Relaxed structures: W3MoO12

Biaxial strain was applied to W3MoO12 in the (001) plane. Positive strain is tensile. The atoms and the rest of the lattice relaxed, so that the only stress is the imposed one.

W3MoO12 (I4mm), -2.4% biaxial strain in the (001) plane, relaxed in PBEsol (VASP):
{"group": "I4mm", "cell": {"a": 7.344, "c": 8.092}, "sites": [["Mo", "2a", 0, 0, 0.7057], ["O", "2a", 0, 0, 0.4933], ["O", "2a", 0, 0, 0.9908], ["O", "4b", 0, 0.5, 0.0093], ["O", "8d", 0, 0.2492, 0.7492], ["O", "8d", 0, 0.2497, 0.2508], ["W", "2a", 0, 0, 0.2058], ["W", "4b", 0, 0.5, 0.2928]]}

W3MoO12 (I4mm), -1.2% biaxial strain in the (001) plane, relaxed in PBEsol (VASP):
{"group": "I4mm", "cell": {"a": 7.434, "c": 7.97}, "sites": [["Mo", "2a", 0, 0, 0.7111], ["O", "2a", 0, 0, 0.4944], ["O", "2a", 0, 0, 0.9925], ["O", "4b", 0, 0.5, 0.0079], ["O", "8d", 0, 0.2492, 0.7493], ["O", "8d", 0, 0.2498, 0.2509], ["W", "2a", 0, 0, 0.2116], ["W", "4b", 0, 0.5, 0.287]]}

W3MoO12 (I4mm), +1.2% biaxial strain in the (001) plane, relaxed in PBEsol (VASP):
{"group": "I4mm", "cell": {"a": 7.615, "c": 7.802}, "sites": [["Mo", "2a", 0, 0, 0.7211], ["O", "2a", 0, 0, 0.4978], ["O", "2a", 0, 0, 0.9962], ["O", "4b", 0, 0.5, 0.0044], ["O", "8d", 0, 0.2493, 0.7494], ["O", "8d", 0, 0.2499, 0.251], ["W", "2a", 0, 0, 0.2218], ["W", "4b", 0, 0.5, 0.2763]]}

W3MoO12 (I4mm), +2.4% biaxial strain in the (001) plane, relaxed in PBEsol (VASP):
{"group": "I4mm", "cell": {"a": 7.705, "c": 7.74}, "sites": [["Mo", "2a", 0, 0, 0.7256], ["O", "2a", 0, 0, 0.4994], ["O", "2a", 0, 0, 0.9977], ["O", "4b", 0, 0.5, 0.003], ["O", "8d", 0, 0.2495, 0.7495], ["O", "8d", 0, 0.2498, 0.251], ["W", "2a", 0, 0, 0.2262], ["W", "4b", 0, 0.5, 0.2715]]}

W3MoO12 (I4mm), +2.4% biaxial strain in the (001) plane, other dimensions held, relaxed in PBEsol (VASP):
{"group": "I4mm", "cell": {"a": 7.705, "c": 7.877}, "sites": [["Mo", "2a", 0, 0, 0.7224], ["O", "2a", 0, 0, 0.5014], ["O", "2a", 0, 0, 0.9997], ["O", "4b", 0, 0.5, 0.0011], ["O", "8d", 0, 0.2496, 0.7493], ["O", "8d", 0, 0.2499, 0.2509], ["W", "2a", 0, 0, 0.2231], ["W", "4b", 0, 0.5, 0.2751]]}
